Relaxed structures: Zn5SSe4

In Zn5SSe4, a fraction x of the Zn atoms was replaced by Mg. Every composition used one cell of 10 atoms with 5 of these sites, and the atoms and the lattice relaxed.

Zn5SSe4 (I-4), relaxed in PBEsol (VASP):
{"group": "I-4", "cell": {"a": 8.823, "c": 5.583}, "sites": [["S", "2d", 0, 0.5, 0.75], ["Se", "8g", 0.1004, 0.7976, 0.2503], ["Zn", "2a", 0, 0, 0], ["Zn", "8g", 0.0966, 0.3062, 0.5107]]}

Zn5SSe4 (I-4), relaxed in r2SCAN (GPAW):
{"group": "I-4", "cell": {"a": 8.85, "c": 5.598}, "sites": [["S", "2d", 0, 0.5, 0.75], ["Se", "8g", 0.1005, 0.7977, 0.2502], ["Zn", "2a", 0, 0, 0], ["Zn", "8g", 0.0966, 0.306, 0.5102]]}

Zn5SSe4 (I-4), relaxed in LDA (SIESTA):
{"group": "I-4", "cell": {"a": 8.807, "c": 5.57}, "sites": [["S", "2d", 0, 0.5, 0.75], ["Se", "8g", 0.1004, 0.7974, 0.2504], ["Zn", "2a", 0, 0, 0], ["Zn", "8g", 0.0964, 0.3065, 0.5112]]}

Mg2Zn3SSe4 (P1), relaxed in LDA (SIESTA):
10
Lattice="-4.4826 4.4642 2.8411 4.4816 -4.473 2.8534 4.5245 4.5148 -2.855" pbc="T T T"
Se 2.62 5.393 -1.424
Zn 5.353 1.747 -0.066
Zn 1.76 3.63 0.037
Mg 0.039 8.948 -0.004
Se 3.569 2.635 1.362
S 0.061 4.548 1.355
Se 1.825 -0.904 1.548
Mg -0.849 2.775 2.777
Zn 2.792 0.898 2.905
Se 0.985 1.821 4.27

Mg3Zn2SSe4 (C2), relaxed in r2SCAN (GPAW):
{"group": "C2", "cell": {"a": 12.836, "b": 5.775, "c": 9.119, "beta": 134.64}, "sites": [["Mg", "2a", 0, 0.9973, 0], ["Mg", "4c", 0.0934, 0.5116, 0.786], ["S", "2b", 0, 0.7696, 0.5], ["Se", "4c", 0.1099, 0.2493, 0.313], ["Se", "4c", 0.207, 0.7384, 0.1114], ["Zn", "4c", 0.1931, 0.9923, 0.5936]]}

Mg3Zn2SSe4 (C2), relaxed in LDA (SIESTA):
{"group": "C2", "cell": {"a": 12.762, "b": 5.756, "c": 9.079, "beta": 134.56}, "sites": [["Mg", "2a", 0, 0.9966, 0], ["Mg", "4c", 0.0932, 0.5126, 0.7852], ["S", "2b", 0, 0.7704, 0.5], ["Se", "4c", 0.1093, 0.2491, 0.3124], ["Se", "4c", 0.2073, 0.7379, 0.1114], ["Zn", "4c", 0.1928, 0.9919, 0.5933]]}

Mg4ZnSSe4 (P1), relaxed in LDA (SIESTA):
10
Lattice="-4.5846 4.5872 2.9169 4.5732 -4.5854 2.8961 4.6029 4.6037 -2.9141" pbc="T T T"
Se 2.743 5.52 -1.454
Mg 5.448 1.804 -0.067
Mg 0.028 -0.005 0.011
Mg 1.777 3.689 0.047
S -0.045 4.634 1.397
Se 1.9 -0.88 1.515
Se 3.636 2.699 1.507
Mg -0.883 2.835 2.835
Zn 2.803 0.899 2.958
Se 0.965 1.824 4.302

Mg5SSe4 (I-4), relaxed in r2SCAN (GPAW):
{"group": "I-4", "cell": {"a": 9.311, "c": 5.89}, "sites": [["Mg", "2a", 0, 0, 0], ["Mg", "8g", 0.0965, 0.3057, 0.5097], ["S", "2d", 0, 0.5, 0.75], ["Se", "8g", 0.1006, 0.7977, 0.2502]]}

Mg5SSe4 (I-4), relaxed in LDA (SIESTA):
{"group": "I-4", "cell": {"a": 9.28, "c": 5.869}, "sites": [["Mg", "2a", 0, 0, 0], ["Mg", "8g", 0.0966, 0.3057, 0.5103], ["S", "2d", 0, 0.5, 0.75], ["Se", "8g", 0.1005, 0.7974, 0.2502]]}
